Cubic MgScCu4 from first principles

This crystal was derived from MgYCu4 (F-43m) by replacing Y by Sc.

Our DFT code relaxed the cell in r2SCAN, with our DFT code's soft PAW datasets, plane waves to 500 eV, Gaussian smearing of 0.1 eV. A copy was also relaxed with the hybrid HSE06 (our DFT code).

Computing times, on virtual CPUs of a shared AMD EPYC server
Method | k-points | One run
r2SCAN (our DFT code) | 9×9×9 | 36 s on 1 CPU
r2SCAN+SOC (our DFT code) | 9×9×9 | 70 s on 1 CPU
MS-B86bl (VASP) | 9×9×9 | not given
HSE06 (our DFT code) | 7×7×7 | 42 s on 4 CPUs
HISS (our DFT code) | 7×7×7 | 44 s on 4 CPUs
One run is the wall time to compute the 6-atom cell from scratch, at fixed geometry with those k-points, plus any analysis of its bands, orbitals and charges, which differs between methods.

The plasma energy is the unscreened one, from the bands' slopes on the Fermi surface, which was sampled on a fine grid of its own, and not on the k-mesh. It is not the plasmon's energy, which is shifted by transitions between bands. Among metals that have been measured, Drude fits to optical data mostly come within 10% of such values for simple and noble metals. They are up to about 40% lower for transition metals and their compounds, and lower still for strongly correlated ones. The resistivity is only the part that phonons cause in a perfect, ordered crystal, by the Boltzmann equation with harmonic phonons and no thermal expansion. In tests, half of 74 compounds measured 1.1 to 2 times r2SCAN's value, or 1.2 to 2.1 times PBEsol's, in part from their defects. A quarter measured more, carbides often several times as much, and a few about a third less than was computed. HSE06 tends to make a metal's bands too wide and its moments too large, so a GGA is often nearer to measurement.

The crystal is cubic (F-43m). Its primitive cell in JSON:
{"lattice_angstrom": [[0.0, 3.5009, 3.5009], [3.5009, 0.0, 3.5009], [3.5009, 3.5009, 0.0]], "species": ["Mg", "Cu", "Cu", "Cu", "Cu", "Sc"], "fractional": [[0.75, 0.75, 0.75], [0.3755, 0.8735, 0.3755], [0.3755, 0.3755, 0.8735], [0.3755, 0.3755, 0.3755], [0.8735, 0.3755, 0.3755], [0.0, 0.0, 0.0]]}

At 0 K, r2SCAN finds no imaginary vibration in a supercell of 48 atoms.

Property | Method and value
Formation energy (eV/atom) | r2SCAN gives −0.235, HSE06 gives −0.214
Volume per atom (Å³) | r2SCAN gives 14.30, HSE06 gives 14.84
Resistivity from phonons at 300 K (mean over directions), in μΩ cm | r2SCAN gives 13.4
Drude plasma energy (mean over directions), in eV | r2SCAN gives 4.83

It has no band gap in r2SCAN. It has none in HSE06 or HISS either.